Monoclinic Sn2BiSbSe2S3 from first principles

Sn2BiSbSe2S3 was built from Sn2BiSbSe5 (Cm; itself made from Ge2Sb2Te5 by substitution) by replacing 60% of the Se by S in an ordered pattern.

VASP relaxed the cell in r2SCAN, with PBE PAW potentials (S, Se, Sn_d, Sb, Bi_d), a 450 eV cutoff, Gaussian smearing of 0.02 eV. A copy was also relaxed with PBEsol (VASP) and the machine-learned potential PET-OMAD-S+D3(BJ).

Computing times, on virtual CPUs of a shared Intel Xeon server
Method | k-points | One run
r2SCAN (VASP) | 5×5×4 | not given
r2SCAN (GPAW) | 5×5×4 | 13 min on 4 CPUs
PBEsol (VASP) | 5×5×4 | not given
r2SCAN-L (VASP) | 5×5×4 | not given
mBJ (VASP) | 5×5×4 | not given
PBE0 (VASP) | 3×3×2 | not given
HSE06 (VASP) | 3×3×2 | not given
PET-OMAD-S+D3(BJ) | n/a | under 1 s on 1 CPU
One run is the wall time to compute the 9-atom cell from scratch, at fixed geometry with those k-points, plus any analysis of its bands, orbitals and charges, which differs between methods.

The formation energy's elemental references include the S8 molecule.

Property | Method and value
Formation energy (eV/atom) | r2SCAN gives −0.339, PBEsol gives −0.345, PET-OMAD-S+D3(BJ) gives −0.420
Volume per atom (Å³) | r2SCAN gives 27.83, PBEsol gives 26.33, PET-OMAD-S+D3(BJ) gives 24.88
Bulk modulus (GPa) | PET-OMAD-S+D3(BJ) gives 47

It has no band gap in r2SCAN.

At 0 K, PET-OMAD-S+D3(BJ) finds no imaginary vibration in a supercell of 72 atoms.

The crystal is monoclinic (Cm). Its primitive cell in fractional coordinates:
a, b, c = 7.169, 7.169, 9.328 Å; α, β, γ = 130.41°, 130.41°, 47.81°
Se 0.3991 0.3991 0.5897
Se 0.6194 0.6194 0.4114
S 0.2006 0.2006 0.7848
S 0.0135 0.0135 0.0103
S 0.8138 0.8138 0.2395
Sn 0.4778 0.4778 0.986
Sn 0.273 0.273 0.175
Sb 0.8982 0.8982 0.5814
Bi 0.1046 0.1046 0.4219